Computed properties of Mg3Ni2PdGa3 (P-6)

Mg3Ni2PdGa3 was derived from MgPdGa (P-62m) by replacing 66.7% of the Pd by Ni in an ordered pattern.

Structure relaxed by r2SCAN in the program VASP. Also run on that structure: the hybrid HSE06 (VASP). Relaxed separately: the machine-learned potential SevenNet-0.

Computing times, on virtual CPUs of a shared Intel Xeon server
Method | k-points | One run
r2SCAN (VASP) | 5×5×10 | not given
r2SCAN+rVV10 (VASP) | 5×5×10 | not given
r2SCAN-L (VASP) | 5×5×10 | not given
HSE06 (VASP) | 6×6×10 | not given
SevenNet-0 | n/a | under 1 s on 1 CPU
PBEsol+DMFT (w2dynamics) | 14×6×6 | 9 min on 8 CPUs
One run is the wall time to compute the 9-atom cell from scratch, at fixed geometry with those k-points, plus any analysis of its bands, orbitals and charges, which differs between methods. HSE06 (VASP) takes its exact exchange from every second k-point along each axis. DMFT's k-points and times are for primitive cells, which can have fewer atoms, and one run covers its bands and all the iterations of its loop.

The properties listed below are for a state with no moment on Ni. HSE06 tends to make a metal's bands too wide and its moments too large, so a GGA is often nearer to measurement. The density of states is a broadened average over interpolated bands, and can be 20% or more from the value at the Fermi level itself.

Formation energy (eV/atom): r2SCAN gives −0.382, SevenNet-0 gives −0.436
Volume per atom (Å³): r2SCAN gives 14.93, SevenNet-0 gives 15.72
Bulk modulus (GPa): SevenNet-0 gives 86
Density of states within 0.4 eV of E_F (states/eV per atom): r2SCAN gives 0.43, HSE06 gives 0.29

It has no band gap in r2SCAN. It has none in HSE06 either. Dynamical mean-field theory (PBEsol+DMFT in w2dynamics; U = 8.5 eV and J = 0.93 eV on Ni d) describes the paramagnet at 600 K. Such results depend on U and J. The paramagnet is a Fermi liquid. It has a mass enhancement of 1.1 and no large unscreened d moment.

At 0 K, SevenNet-0 finds it unstable, with imaginary vibration in a supercell of 36 atoms (down to 62i cm⁻¹). Its r2SCAN energy of mixing from MgPdGa and MgNiGa in the P-62m structure is −10 meV/atom.

The crystal is hexagonal (P-6). Its primitive cell in extended XYZ format, in Å:
9
Lattice="7.1786 0 0 -3.5893 6.2168 0 0 0 3.0111" pbc="T T T"
Mg -2.175 3.85 0
Mg 0.833 6.175 0
Mg 1.342 2.408 0
Ga -0.95 1.765 1.506
Ga -1.586 6.157 1.506
Ga 2.536 4.512 1.506
Ni 0 0 0
Ni 0 4.145 1.506
Pd 3.589 2.072 1.506